Relaxed structures: PbSnBi2

Films of PbSnBi2 with (11-20) faces were cut to different thicknesses. Each has the bulk's composition, and bare surfaces. The in-plane lattice was held at the bulk's, and all atoms relaxed.

The (11-20) surface of PbSnBi2 (P3m1), 5.1 Å film, relaxed in PBE (Quantum ESPRESSO):
8
Lattice="6.9873 0 0 0 8.7525 0 0 0 15.5274" pbc="T T F"
Pb 6.625 7.475 6.085
Sn 4.827 4.313 6.75
Bi 3.436 6.973 6.777
Bi 0.763 4.579 6.884
Bi 0.763 0.203 8.644
Bi 3.436 2.597 8.75
Sn 4.827 8.689 8.777
Pb 6.625 3.099 9.443

The (11-20) surface of PbSnBi2 (P3m1), 7.6 Å film, relaxed in PBE (Quantum ESPRESSO):
12
Lattice="6.9873 0 0 0 8.7525 0 0 0 18.0547" pbc="T T F"
Bi 0.978 4.601 6.534
Pb 6.464 7.354 6.465
Sn 4.842 4.426 6.575
Bi 3.224 7.03 6.699
Bi 3.641 3.02 9.027
Pb 6.953 2.95 9.027
Bi 0.836 8.559 9.027
Sn 4.509 8.666 9.027
Bi 3.224 7.03 11.356
Sn 4.842 4.426 11.479
Bi 0.978 4.601 11.521
Pb 6.464 7.354 11.59

The (11-20) surface of PbSnBi2 (P3m1), 10.1 Å film, relaxed in PBE (Quantum ESPRESSO):
16
Lattice="6.9873 0 0 0 8.7525 0 0 0 20.5821" pbc="T T F"
Pb 6.416 7.388 6.401
Bi 0.949 4.634 6.549
Sn 4.792 4.433 6.594
Bi 3.171 7.037 6.742
Bi 0.916 8.642 8.876
Bi 3.561 2.925 9.001
Pb 6.886 2.923 9.036
Sn 4.612 8.698 9.034
Sn 4.612 4.322 11.548
Pb 6.886 7.3 11.546
Bi 3.561 7.301 11.581
Bi 0.916 4.266 11.706
Bi 3.171 2.661 13.84
Sn 4.792 0.056 13.988
Bi 0.949 0.257 14.033
Pb 6.416 3.012 14.181
